Relaxed structures: C2H4P4

In C2H4P4, every P atom was replaced by Sb or Bi. Each began in the structure of C2H4P4, and the atoms and the lattice relaxed within its symmetry.

C2H4P4 (Cc), relaxed in HSE06+D3 (VASP):
{"group": "Cc", "cell": {"a": 6.117, "b": 14.582, "c": 8.112, "beta": 100.53}, "sites": [["C", "4a", 0.0207, 0.1524, 0.9993], ["C", "4a", 0.426, 0.4424, 0.4699], ["H", "4a", 0.078, 0.1769, 0.8869], ["H", "4a", 0.1611, 0.1549, 0.1037], ["H", "4a", 0.2949, 0.028, 0.615], ["H", "4a", 0.3941, 0.2998, 0.5254], ["P", "4a", 0.0776, 0.0382, 0.5244], ["P", "4a", 0.1245, 0.3941, 0.8576], ["P", "4a", 0.1553, 0.463, 0.3705], ["P", "4a", 0.4295, 0.3372, 0.9729]]}
